Relaxed structures: In2Ga3AlP6

One point defect at a time was put into In2Ga3AlP6: In-on-P antisite (site 5 of 6); Ga vacancy (site 2 of 3); Ga vacancy (site 3 of 3). The perfect cell has 36 atoms. Its lattice was held, and the atoms relaxed.

A neutral In-on-P antisite (site 5 of 6) in In2Ga3AlP6 (P3m1), 36-atom cell, spin-polarized, relaxed in PBEsol:
{"group": "P31m", "cell": {"a": 6.819, "c": 19.547}, "sites": [["Al", "3c", 0, 0.3654, 0.9967], ["Ga", "1a", 0, 0, 0.5121], ["Ga", "1a", 0, 0, 0.8231], ["Ga", "2b", "1/3", "2/3", 0.5086], ["Ga", "2b", "1/3", "2/3", 0.8273], ["Ga", "3c", 0, 0.3373, 0.6678], ["In", "1a", 0, 0, 0.1583], ["In", "1a", 0, 0, 0.9525], ["In", "2b", "1/3", "2/3", 0.1698], ["In", "3c", 0, 0.3265, 0.3435], ["P", "1a", 0, 0, 0.288], ["P", "1a", 0, 0, 0.6323], ["P", "2b", "1/3", "2/3", 0.2968], ["P", "2b", "1/3", "2/3", 0.6288], ["P", "2b", "1/3", "2/3", 0.9497], ["P", "3c", 0, 0.3308, 0.4722], ["P", "3c", 0, 0.3366, 0.788], ["P", "3c", 0, 0.3432, 0.1157]]}

A neutral Ga vacancy (site 2 of 3) in In2Ga3AlP6 (P3m1), 36-atom cell, spin-polarized, relaxed in PBEsol:
{"group": "P31m", "cell": {"a": 6.819, "c": 19.547}, "sites": [["Al", "3c", 0, 0.326, 0.9856], ["Ga", "1a", 0, 0, 0.5127], ["Ga", "2b", "1/3", "2/3", 0.5133], ["Ga", "2b", "1/3", "2/3", 0.8309], ["Ga", "3c", 0, 0.3322, 0.6756], ["In", "1a", 0, 0, 0.163], ["In", "2b", "1/3", "2/3", 0.1593], ["In", "3c", 0, 0.3354, 0.3427], ["P", "1a", 0, 0, 0.2922], ["P", "1a", 0, 0, 0.6339], ["P", "1a", 0, 0, 0.942], ["P", "2b", "1/3", "2/3", 0.2896], ["P", "2b", "1/3", "2/3", 0.635], ["P", "2b", "1/3", "2/3", 0.9522], ["P", "3c", 0, 0.3297, 0.1086], ["P", "3c", 0, 0.3305, 0.7958], ["P", "3c", 0, 0.3341, 0.4732]]}

A neutral Ga vacancy (site 3 of 3) in In2Ga3AlP6 (P3m1), 36-atom cell, spin-polarized, relaxed in PBEsol:
{"group": "P31m", "cell": {"a": 6.819, "c": 19.547}, "sites": [["Al", "1a", 0, 0, 0.9891], ["Al", "2b", "1/3", "2/3", 0.9873], ["Ga", "2b", "1/3", "2/3", 0.6699], ["Ga", "3c", 0, 0.6685, 0.5163], ["Ga", "3c", 0, 0.6746, 0.8268], ["In", "1a", 0, 0, 0.3438], ["In", "2b", "1/3", "2/3", 0.3454], ["In", "3c", 0, 0.6656, 0.1623], ["P", "1a", 0, 0, 0.1111], ["P", "1a", 0, 0, 0.4735], ["P", "1a", 0, 0, 0.7813], ["P", "2b", "1/3", "2/3", 0.1097], ["P", "2b", "1/3", "2/3", 0.4756], ["P", "2b", "1/3", "2/3", 0.7914], ["P", "3c", 0, 0.6654, 0.292], ["P", "3c", 0, 0.6685, 0.95], ["P", "3c", 0, 0.6797, 0.6365]]}
